Relaxed structures: NaLu2NbO6

The Nb and Lu atoms of NaLu2NbO6 were arranged in different patterns on the sites that they share. All patterns used one cell of 20 atoms with 6 of these sites, and the atoms and the lattice relaxed.

NaLu2NbO6 (R3), R3 order with 100% unlike pairs, relaxed in HSE06 (VASP):
{"group": "R3", "cell": {"a": 5.566, "c": 14.887}, "sites": [["Lu", "3a", 0, 0, 0.2131], ["Lu", "3a", 0, 0, 0.7166], ["Na", "3a", 0, 0, 0.9907], ["Nb", "3a", 0, 0, 0.5121], ["O", "9b", 0.0347, 0.3474, 0.1182], ["O", "9b", 0.0756, 0.6923, 0.2717]]}

NaLu2NbO6 (R3), R3 order with 100% unlike pairs, relaxed in PBEsol (VASP):
{"group": "R3", "cell": {"a": 5.542, "c": 14.751}, "sites": [["Lu", "3a", 0, 0, 0.2131], ["Lu", "3a", 0, 0, 0.7171], ["Na", "3a", 0, 0, 0.9918], ["Nb", "3a", 0, 0, 0.5115], ["O", "9b", 0.0324, 0.3435, 0.1171], ["O", "9b", 0.075, 0.6938, 0.2725]]}

NaLu2NbO6 (R3), R3 order with 100% unlike pairs, relaxed in r2SCAN (VASP):
{"group": "R3", "cell": {"a": 5.557, "c": 14.783}, "sites": [["Lu", "3a", 0, 0, 0.2138], ["Lu", "3a", 0, 0, 0.717], ["Na", "3a", 0, 0, 0.9941], ["Nb", "3a", 0, 0, 0.5111], ["O", "9b", 0.0338, 0.3431, 0.1167], ["O", "9b", 0.0718, 0.689, 0.272]]}

NaLu2NbO6 (R3), R3 order with 75% unlike pairs, relaxed in HSE06 (VASP):
{"group": "R3", "cell": {"a": 5.527, "c": 14.851}, "sites": [["Lu", "3a", 0, 0, 0.5008], ["Lu", "3a", 0, 0, 0.7163], ["Na", "3a", 0, 0, 0.9903], ["Nb", "3a", 0, 0, 0.21], ["O", "9b", 0.054, 0.3658, 0.7874], ["O", "9b", 0.0822, 0.7481, 0.2741]]}

NaLu2NbO6 (R3), R3 order with 75% unlike pairs, relaxed in PBEsol (VASP):
{"group": "R3", "cell": {"a": 5.507, "c": 14.724}, "sites": [["Lu", "3a", 0, 0, 0.5007], ["Lu", "3a", 0, 0, 0.7166], ["Na", "3a", 0, 0, 0.9893], ["Nb", "3a", 0, 0, 0.2101], ["O", "9b", 0.052, 0.3652, 0.7868], ["O", "9b", 0.0827, 0.7459, 0.275]]}

NaLu2NbO6 (R3), R3 order with 75% unlike pairs, relaxed in r2SCAN (VASP):
{"group": "R3", "cell": {"a": 5.525, "c": 14.771}, "sites": [["Lu", "3a", 0, 0, 0.5003], ["Lu", "3a", 0, 0, 0.7162], ["Na", "3a", 0, 0, 0.9913], ["Nb", "3a", 0, 0, 0.2105], ["O", "9b", 0.0526, 0.3657, 0.7866], ["O", "9b", 0.0794, 0.7433, 0.2747]]}

NaLu2NbO6 (R3), R3 order with 25% unlike pairs, relaxed in HSE06 (VASP):
{"group": "R3", "cell": {"a": 5.627, "c": 14.201}, "sites": [["Lu", "3a", 0, 0, 0.213], ["Lu", "3a", 0, 0, 0.4981], ["Na", "3a", 0, 0, 0.9796], ["Nb", "3a", 0, 0, 0.7124], ["O", "9b", 0.0184, 0.3845, 0.4489], ["O", "9b", 0.0948, 0.7207, 0.2841]]}

NaLu2NbO6 (R3), R3 order with 25% unlike pairs, relaxed in PBEsol (VASP):
{"group": "R3", "cell": {"a": 5.602, "c": 14.115}, "sites": [["Lu", "3a", 0, 0, 0.2128], ["Lu", "3a", 0, 0, 0.4979], ["Na", "3a", 0, 0, 0.9791], ["Nb", "3a", 0, 0, 0.7127], ["O", "9b", 0.0154, 0.3815, 0.4495], ["O", "9b", 0.0934, 0.7209, 0.2838]]}

NaLu2NbO6 (R3), R3 order with 25% unlike pairs, relaxed in r2SCAN (VASP):
{"group": "R3", "cell": {"a": 5.615, "c": 14.181}, "sites": [["Lu", "3a", 0, 0, 0.213], ["Lu", "3a", 0, 0, 0.4977], ["Na", "3a", 0, 0, 0.9819], ["Nb", "3a", 0, 0, 0.7123], ["O", "9b", 0.0147, 0.3819, 0.4488], ["O", "9b", 0.0909, 0.7175, 0.2837]]}

NaLu2NbO6 (R3), R3 order with 12% unlike pairs, relaxed in HSE06 (VASP):
{"group": "R3", "cell": {"a": 5.526, "c": 31.326}, "sites": [["Lu", "3a", 0, 0, 0.1376], ["Lu", "3a", 0, 0, 0.3942], ["Lu", "3a", 0, 0, 0.6503], ["Lu", "3a", 0, 0, 0.7467], ["Na", "3a", 0, 0, 0.0163], ["Na", "3a", 0, 0, 0.4939], ["Nb", "3a", 0, 0, 0.2465], ["Nb", "3a", 0, 0, 0.8931], ["O", "9b", 0.0026, 0.6234, 0.603], ["O", "9b", 0.025, 0.6745, 0.1099], ["O", "9b", 0.0717, 0.3613, 0.3596], ["O", "9b", 0.0802, 0.3417, 0.8672]]}

NaLu2NbO6 (R3), R3 order with 12% unlike pairs, relaxed in PBEsol (VASP):
{"group": "R3", "cell": {"a": 5.505, "c": 30.813}, "sites": [["Lu", "3a", 0, 0, 0.1378], ["Lu", "3a", 0, 0, 0.3941], ["Lu", "3a", 0, 0, 0.6493], ["Lu", "3a", 0, 0, 0.7467], ["Na", "3a", 0, 0, 0.0159], ["Na", "3a", 0, 0, 0.4952], ["Nb", "3a", 0, 0, 0.2469], ["Nb", "3a", 0, 0, 0.8933], ["O", "9b", 0.007, 0.6278, 0.6037], ["O", "9b", 0.0252, 0.6743, 0.11], ["O", "9b", 0.0734, 0.3605, 0.3591], ["O", "9b", 0.0805, 0.3454, 0.8667]]}

NaLu2NbO6 (R3), R3 order with 12% unlike pairs, relaxed in r2SCAN (VASP):
{"group": "R3", "cell": {"a": 5.523, "c": 30.882}, "sites": [["Lu", "3a", 0, 0, 0.138], ["Lu", "3a", 0, 0, 0.3942], ["Lu", "3a", 0, 0, 0.6493], ["Lu", "3a", 0, 0, 0.7467], ["Na", "3a", 0, 0, 0.0141], ["Na", "3a", 0, 0, 0.4949], ["Nb", "3a", 0, 0, 0.2475], ["Nb", "3a", 0, 0, 0.8927], ["O", "9b", 0.0059, 0.6281, 0.6038], ["O", "9b", 0.0251, 0.6728, 0.1104], ["O", "9b", 0.0697, 0.3605, 0.3591], ["O", "9b", 0.0771, 0.3445, 0.8669]]}
